Relaxed structures: MnCoAs

In MnCoAs, every Mn atom was replaced by Cr, Ru or W. Each began in the structure of MnCoAs, and the atoms and the lattice relaxed within its symmetry.

WCoAs (P4/nmm), held on the lattice of MnCoAs, spin-polarized, relaxed in LDA (VASP):
{"group": "P4/nmm", "origin": 2, "cell": {"a": 3.516, "c": 5.845}, "sites": [["As", "2c", 0.25, 0.25, 0.7373], ["Co", "2b", 0.25, 0.75, 0.5], ["W", "2c", 0.25, 0.25, 0.1443]]}
